In3Al2As2P3 (Cm)

In3Al2As2P3 was built from In3Al2As5 (Imm2; itself made from InAs by substitution) by replacing 60% of the As by P in an ordered pattern.

How was it computed?
We optimised the atoms and lattice with plane-wave PBE in VASP, keeping the symmetry. We then ran the hybrid r2SCAN0 (VASP) on the result. For comparison we relaxed it with the machine-learned potential SevenNet-0.

Computing times, on virtual CPUs of a shared server
Method | k-points | One run
PBE (VASP) | 6×6×6 | 3.6 min on 2 CPUs
r2SCAN+rVV10 (VASP) | 6×6×6 | 6.5 min on 4 CPUs
r2SCAN0 (VASP) | 3×3×3 | 4.5 min on 12 CPUs
SevenNet-0 | n/a | under 1 s on 1 CPU
One run is the wall time to compute the 10-atom cell from scratch, at fixed geometry with those k-points, plus any analysis of its bands, orbitals and charges, which differs between methods.

The formation energy's elemental references include orthorhombic P.

Where are the atoms?
The crystal is monoclinic (Cm). Its primitive cell in extended XYZ format, in Å:
10
Lattice="-4.1415 0 0 0 0.0026 -5.8563 2.0707 -10.3691 -2.9235" pbc="T T T"
Al 0 -6.14 -4.364
Al -2.071 -4.214 -1.545
P 0 0.002 -5.767
P -2.071 -6.076 -3.062
P -2.071 -2.213 -2.837
As 0 -8.188 -5.742
As 0 -4.259 -5.99
In -2.071 -8.159 -7.368
In 0 -2.14 -4.356
In -2.071 -0.075 -1.409

What does the calculation predict?
Property | Method and value
Band gap (eV) | PBE gives 0.76, r2SCAN0 gives 2.49
Formation energy (eV/atom) | PBE gives −0.350, SevenNet-0 gives −0.357
Volume per atom (Å³) | PBE gives 25.15, SevenNet-0 gives 24.98
Bulk modulus (GPa) | SevenNet-0 gives 61
Harmonic-mean electron mass (m_e) | PBE gives 0.072

In PBE the gap is nearly direct; the valence edge is mainly As p and P p; the conduction edge is mainly In s and P s. The tight-binding model GFN1-xTB has no result, as it failed a test of convergence.

What is known of its stability?
At 0 K, SevenNet-0 finds no imaginary vibration in a supercell of 80 atoms. Its PBE energy of mixing from In3Al2As5 and In3Al2P5 in the Imm2 structure is +7 meV/atom.